Relaxed structures: VCu3

The crystal structure of VCu3 was changed from Fm-3m to P63/mmc or Pmmn. The composition was held, and the atoms and the lattice relaxed within each structure's symmetry.

VCu3 (Fm-3m), relaxed in SOGGA11 (VASP):
{"group": "Fm-3m", "cell": {"a": 5.952}, "sites": [["Cu", "4b", 0, 0, 0.5], ["Cu", "8c", 0.25, 0.25, 0.25], ["V", "4a", 0, 0, 0]]}

VCu3 (Fm-3m), relaxed in LDA (GPAW):
{"group": "Fm-3m", "cell": {"a": 5.678}, "sites": [["Cu", "4b", 0, 0, 0.5], ["Cu", "8c", 0.25, 0.25, 0.25], ["V", "4a", 0, 0, 0]]}

VCu3 (P63/mmc), spin-polarized, not the ground state, relaxed in PBEsol (our DFT code):
{"group": "P6_3/mmc", "cell": {"a": 5.18, "c": 4.129}, "sites": [["Cu", "6h", 0.1651, 0.3303, 0.25], ["V", "2d", "1/3", "2/3", 0.75]]}

VCu3 (P63/mmc), spin-polarized, not the ground state, relaxed in SOGGA11 (VASP):
{"group": "P6_3/mmc", "cell": {"a": 5.382, "c": 4.293}, "sites": [["Cu", "6h", 0.1649, 0.3297, 0.25], ["V", "2d", "1/3", "2/3", 0.75]]}

VCu3 (P63/mmc), spin-polarized, not the ground state, relaxed in HSE06 (our DFT code):
{"group": "P6_3/mmc", "cell": {"a": 5.287, "c": 4.368}, "sites": [["Cu", "6h", 0.162, 0.324, 0.25], ["V", "2d", "1/3", "2/3", 0.75]]}

VCu3 (Pmmn), relaxed in PBEsol (our DFT code):
{"group": "Pmmn", "origin": 2, "cell": {"a": 4.148, "b": 5.364, "c": 4.229}, "sites": [["Cu", "2b", 0.25, 0.75, 0.1829], ["Cu", "4e", 0.25, 0.5008, 0.6797], ["V", "2a", 0.25, 0.25, 0.1805]]}

VCu3 (Pmmn), relaxed in SOGGA11 (VASP):
{"group": "Pmmn", "origin": 2, "cell": {"a": 4.311, "b": 5.554, "c": 4.401}, "sites": [["Cu", "2b", 0.25, 0.75, 0.1825], ["Cu", "4e", 0.25, 0.5006, 0.6793], ["V", "2a", 0.25, 0.25, 0.1794]]}

VCu3 (Pmmn), relaxed in LDA (GPAW):
{"group": "Pmmn", "origin": 2, "cell": {"a": 4.106, "b": 5.327, "c": 4.182}, "sites": [["Cu", "2b", 0.25, 0.75, 0.1835], ["Cu", "4e", 0.25, 0.5009, 0.6804], ["V", "2a", 0.25, 0.25, 0.1814]]}

VCu3 (Pmmn), relaxed in HSE06 (our DFT code):
{"group": "Pmmn", "origin": 2, "cell": {"a": 4.194, "b": 5.429, "c": 4.247}, "sites": [["Cu", "2b", 0.25, 0.75, 0.1861], ["Cu", "4e", 0.25, 0.5001, 0.684], ["V", "2a", 0.25, 0.25, 0.1857]]}
